Crystal record: Y7Pt2Se2 (Imm2)

The starting structure is a calculated one, made by putting other elements into a structure from the Materials Project or the Crystallography Open Database and relaxing it with the learned potential PET-OMat.

How was it computed?
Our DFT code relaxed the cell in r2SCAN, with our DFT code's soft PAW datasets, plane waves to 500 eV, Gaussian smearing of 0.1 eV. That geometry also served for the hybrid HSE06 (our DFT code). A copy was also relaxed with PBEsol (our DFT code) and the machine-learned potential MACE-MPA-0.

Computing times, on virtual CPUs of a shared Intel Xeon server
Method | k-points | One run
r2SCAN (our DFT code) | 9×9×9 | 3.8 min on 6 CPUs
r2SCAN (VASP) | 9×9×9 | not given
PBEsol (our DFT code) | 9×9×9 | 2.3 min on 4 CPUs
OFR2 (VASP) | 9×9×9 | not given
r2SCAN+SOC (our DFT code) | 9×9×9 | 4.4 min on 8 CPUs
HSE06 (our DFT code) | 9×9×9 | 7.7 min on 16 CPUs
HSE12 (our DFT code) | 9×9×9 | 5.7 min on 16 CPUs
MACE-MPA-0 | n/a | under 1 s on 1 CPU
One run is the wall time to compute the 11-atom cell from scratch, at fixed geometry with those k-points, plus any analysis of its bands, orbitals and charges, which differs between methods.

HSE06 tends to make a metal's bands too wide and its moments too large, so a GGA is often nearer to measurement. The density of states is a broadened average over interpolated bands, and can be 20% or more from the value at the Fermi level itself.

What does the calculation predict?
Formation energy (eV/atom): r2SCAN gives −1.298, PBEsol gives −1.172, MACE-MPA-0 gives −1.153
Volume per atom (Å³): r2SCAN gives 25.61, PBEsol gives 24.51, MACE-MPA-0 gives 25.66
Bulk modulus (GPa): MACE-MPA-0 gives 69
Density of states within 0.4 eV of E_F (states/eV per atom): r2SCAN gives 0.75, HSE06 gives 0.58, PBEsol gives 0.84

It has no band gap in r2SCAN, and the states at the Fermi level are mainly Y d. It has none in HSE06 or HSE12 either.

What is known of its stability?
At 0 K, MACE-MPA-0 finds no imaginary vibration in a supercell of 44 atoms.

Where are the atoms?
data_Y7Pt2Se2
_symmetry_space_group_name_H-M 'Imm2'
_symmetry_Int_Tables_number 44
_cell_length_a 3.914
_cell_length_b 15.273
_cell_length_c 9.427
_cell_angle_alpha 90
_cell_angle_beta 90
_cell_angle_gamma 90
loop_
_atom_site_label
_atom_site_fract_x
_atom_site_fract_y
_atom_site_fract_z
Se1 0 0 0.3511
Se2 0 0.5 0.2514
Y1 0 0 0.9981
Y2 0 0.122 0.5994
Y3 0 0.3166 0.3897
Y4 0 0.3651 0.7486
Pt1 0 0.2398 0.0913